Relaxed structures from a DFT study of Si (Fd-3m) with Bi on 3.12% of the Si sites (1.5×10²¹ cm⁻³); periodic array of neutral dopants, at the undoped r2SCAN lattice

They can include metastable forms, forms that only their symmetry keeps from distorting, and reference structures, such as a clean host or a free molecule. Many lattices were held, and may come from another functional.

A doped cell (BiSi31), relaxed in r2SCAN on the undoped crystal's lattice:
{"group": "I-43m", "cell": {"a": 10.889}, "sites": [["Bi", "2a", 0, 0, 0], ["Si", "6b", 0, 0, 0.5], ["Si", "8c", 0.1392, 0.1392, 0.8608], ["Si", "24g", 0.0011, 0.2534, 0.2534], ["Si", "24g", 0.1234, 0.1234, 0.3752]]}
